Relaxed structures: TiNiSi

Superlattices of TiNiSi and TiNiGe were built with (001) interfaces. Each has n planes of Si and then n of Ge, and n was varied. Each stands free: its atoms and lattice relaxed, so the two kinds of layer share one in-plane lattice. The two pure crystals are given unstrained, in the same structure.

TiNiSi (Pnma), relaxed in r2SCAN+rVV10:
{"group": "Pnma", "cell": {"a": 6.112, "b": 3.634, "c": 6.954}, "sites": [["Ni", "4c", 0.1401, 0.25, 0.4398], ["Si", "4c", 0.2335, 0.75, 0.6215], ["Ti", "4c", 0.0221, 0.25, 0.8187]]}

TiNiSi (Pnma), relaxed in HSE06:
{"group": "Pnma", "cell": {"a": 6.12, "b": 3.626, "c": 6.956}, "sites": [["Ni", "4c", 0.1398, 0.25, 0.4398], ["Si", "4c", 0.2341, 0.75, 0.622], ["Ti", "4c", 0.022, 0.25, 0.8186]]}

Ti2Ni2SiGe (P21/m), 2 + 2 superlattice, relaxed in r2SCAN:
{"group": "P2_1/m", "cell": {"a": 6.18, "b": 3.678, "c": 7.039, "beta": 90.52}, "sites": [["Ge", "2e", 0.2396, 0.75, 0.3766], ["Ni", "2e", 0.1426, 0.25, 0.5675], ["Ni", "2e", 0.3636, 0.75, 0.0542], ["Si", "2e", 0.2648, 0.25, 0.8815], ["Ti", "2e", 0.0203, 0.25, 0.1803], ["Ti", "2e", 0.4738, 0.75, 0.6873]]}

Ti2Ni2SiGe (P21/m), 2 + 2 superlattice, relaxed in PBEsol:
{"group": "P2_1/m", "cell": {"a": 6.137, "b": 3.662, "c": 7.019, "beta": 90.5}, "sites": [["Ge", "2e", 0.2399, 0.75, 0.3759], ["Ni", "2e", 0.1431, 0.25, 0.5664], ["Ni", "2e", 0.3626, 0.75, 0.0539], ["Si", "2e", 0.2643, 0.25, 0.8805], ["Ti", "2e", 0.0216, 0.25, 0.1803], ["Ti", "2e", 0.4732, 0.75, 0.6866]]}

Ti2Ni2SiGe (P21/m), 2 + 2 superlattice, relaxed in r2SCAN+rVV10:
{"group": "P2_1/m", "cell": {"a": 6.162, "b": 3.669, "c": 7.023, "beta": 90.51}, "sites": [["Ge", "2e", 0.2396, 0.75, 0.3765], ["Ni", "2e", 0.1426, 0.25, 0.5672], ["Ni", "2e", 0.3635, 0.75, 0.0543], ["Si", "2e", 0.2647, 0.25, 0.8813], ["Ti", "2e", 0.0206, 0.25, 0.1804], ["Ti", "2e", 0.4738, 0.75, 0.6871]]}

Ti2Ni2SiGe (P21/m), 2 + 2 superlattice, relaxed in HSE06:
{"group": "P2_1/m", "cell": {"a": 6.172, "b": 3.663, "c": 7.027, "beta": 90.51}, "sites": [["Ge", "2e", 0.2403, 0.75, 0.3758], ["Ni", "2e", 0.1425, 0.25, 0.5674], ["Ni", "2e", 0.3638, 0.75, 0.0541], ["Si", "2e", 0.2641, 0.25, 0.8811], ["Ti", "2e", 0.0203, 0.25, 0.1805], ["Ti", "2e", 0.4735, 0.75, 0.6876]]}

Ti2Ni2SiGe (Pmc21), 4 + 4 superlattice, relaxed in PBEsol:
{"group": "Pmc2_1", "cell": {"a": 3.664, "b": 14.032, "c": 6.135}, "sites": [["Ge", "2a", 0, 0.0648, 0.2553], ["Ge", "2b", 0.5, 0.1889, 0.7398], ["Ni", "2a", 0, 0.0965, 0.6361], ["Ni", "2a", 0, 0.4062, 0.1437], ["Ni", "2b", 0.5, 0.1599, 0.3545], ["Ni", "2b", 0.5, 0.35, 0.8655], ["Si", "2a", 0, 0.4366, 0.7685], ["Si", "2b", 0.5, 0.3172, 0.2365], ["Ti", "2a", 0, 0.2204, 0.0266], ["Ti", "2a", 0, 0.2865, 0.5221], ["Ti", "2b", 0.5, 0.0327, 0.9699], ["Ti", "2b", 0.5, 0.4664, 0.4816]]}

Ti2Ni2SiGe (Pmc21), 4 + 4 superlattice, relaxed in r2SCAN+rVV10:
{"group": "Pmc2_1", "cell": {"a": 3.672, "b": 14.039, "c": 6.16}, "sites": [["Ge", "2a", 0, 0.0651, 0.2556], ["Ge", "2b", 0.5, 0.1886, 0.7395], ["Ni", "2a", 0, 0.0963, 0.6351], ["Ni", "2a", 0, 0.4065, 0.1432], ["Ni", "2b", 0.5, 0.1604, 0.355], ["Ni", "2b", 0.5, 0.3498, 0.8664], ["Si", "2a", 0, 0.4362, 0.769], ["Si", "2b", 0.5, 0.3176, 0.2361], ["Ti", "2a", 0, 0.2208, 0.026], ["Ti", "2a", 0, 0.2864, 0.521], ["Ti", "2b", 0.5, 0.0325, 0.9706], ["Ti", "2b", 0.5, 0.4666, 0.4825]]}

Ti2Ni2SiGe (Pmc21), 4 + 4 superlattice, relaxed in HSE06:
{"group": "Pmc2_1", "cell": {"a": 3.665, "b": 14.049, "c": 6.17}, "sites": [["Ge", "2a", 0, 0.0648, 0.2551], ["Ge", "2b", 0.5, 0.189, 0.7401], ["Ni", "2a", 0, 0.0963, 0.6351], ["Ni", "2a", 0, 0.4065, 0.143], ["Ni", "2b", 0.5, 0.1605, 0.3548], ["Ni", "2b", 0.5, 0.35, 0.8668], ["Si", "2a", 0, 0.4364, 0.7683], ["Si", "2b", 0.5, 0.3175, 0.2367], ["Ti", "2a", 0, 0.2211, 0.0264], ["Ti", "2a", 0, 0.2865, 0.5207], ["Ti", "2b", 0.5, 0.0323, 0.9705], ["Ti", "2b", 0.5, 0.4667, 0.4825]]}

TiNiGe (Pnma), relaxed in r2SCAN:
{"group": "Pnma", "cell": {"a": 6.23, "b": 3.722, "c": 7.093}, "sites": [["Ge", "4c", 0.2425, 0.75, 0.6205], ["Ni", "4c", 0.1374, 0.25, 0.4401], ["Ti", "4c", 0.0247, 0.25, 0.8126]]}

TiNiGe (Pnma), relaxed in r2SCAN+rVV10:
{"group": "Pnma", "cell": {"a": 6.208, "b": 3.712, "c": 7.077}, "sites": [["Ge", "4c", 0.2425, 0.75, 0.6207], ["Ni", "4c", 0.1376, 0.25, 0.4401], ["Ti", "4c", 0.0249, 0.25, 0.8128]]}

TiNiGe (Pnma), relaxed in HSE06:
{"group": "Pnma", "cell": {"a": 6.22, "b": 3.709, "c": 7.082}, "sites": [["Ge", "4c", 0.2432, 0.75, 0.621], ["Ni", "4c", 0.1377, 0.25, 0.4399], ["Ti", "4c", 0.0248, 0.25, 0.8122]]}
